Relaxed structures: LiHNb2O6

Hydrostatic pressure was applied to LiHNb2O6. The atoms and the lattice relaxed at each pressure.

LiHNb2O6 (R3), unstable to distortion according to a learned potential, relaxed in PBEsol (VASP):
{"group": "R3", "cell": {"a": 4.847, "c": 14.163}, "sites": [["H", "3a", 0, 0, 0.7656], ["Li", "3a", 0, 0, 0.2084], ["Nb", "3a", 0, 0, 0.4984], ["Nb", "3a", 0, 0, 0.9978], ["O", "9b", 0.0068, 0.3628, 0.2619], ["O", "9b", 0.0096, 0.6894, 0.7668]]}

LiHNb2O6 (R3), at 1.5 GPa, relaxed in PBEsol (VASP):
{"group": "R3", "cell": {"a": 4.833, "c": 14.117}, "sites": [["H", "3a", 0, 0, 0.7655], ["Li", "3a", 0, 0, 0.2078], ["Nb", "3a", 0, 0, 0.4986], ["Nb", "3a", 0, 0, 0.9981], ["O", "9b", 0.0073, 0.3617, 0.262], ["O", "9b", 0.0104, 0.6904, 0.7668]]}

LiHNb2O6 (R3), at 3 GPa, relaxed in PBEsol (VASP):
{"group": "R3", "cell": {"a": 4.819, "c": 14.067}, "sites": [["H", "3a", 0, 0, 0.2346], ["Li", "3a", 0, 0, 0.7927], ["Nb", "3a", 0, 0, 0.0016], ["Nb", "3a", 0, 0, 0.5012], ["O", "9b", 0.0248, 0.6777, 0.8999], ["O", "9b", 0.0272, 0.3411, 0.0712]]}

LiHNb2O6 (R3), at 6 GPa, relaxed in PBEsol (VASP):
{"group": "R3", "cell": {"a": 4.793, "c": 13.979}, "sites": [["H", "3a", 0, 0, 0.7653], ["Li", "3a", 0, 0, 0.2062], ["Nb", "3a", 0, 0, 0.4992], ["Nb", "3a", 0, 0, 0.9988], ["O", "9b", 0.0087, 0.3584, 0.2623], ["O", "9b", 0.0124, 0.6934, 0.7667]]}
